Relaxed structures: Pd3Cu3Sn2

In Pd3Cu3Sn2, every Cu atom was replaced by Co, Ag or Au. Each began in the structure of Pd3Cu3Sn2, and the atoms and the lattice relaxed within its symmetry.

Pd3Au3Sn2 (R-3m), unstable to distortion according to a learned potential, relaxed in PBE (VASP):
{"group": "R-3m", "cell": {"a": 4.596, "c": 23.763}, "sites": [["Au", "3b", 0, 0, 0.5], ["Au", "6c", 0, 0, 0.1223], ["Pd", "3a", 0, 0, 0], ["Pd", "6c", 0, 0, 0.381], ["Sn", "6c", 0, 0, 0.2645]]}

Pd3Ag3Sn2 (R-3m), held on the lattice of Pd3Cu3Sn2, relaxed in PBE (VASP):
{"group": "R-3m", "cell": {"a": 4.479, "c": 21.799}, "sites": [["Ag", "3b", 0, 0, 0.5], ["Ag", "6c", 0, 0, 0.1276], ["Pd", "3a", 0, 0, 0], ["Pd", "6c", 0, 0, 0.3796], ["Sn", "6c", 0, 0, 0.2594]]}
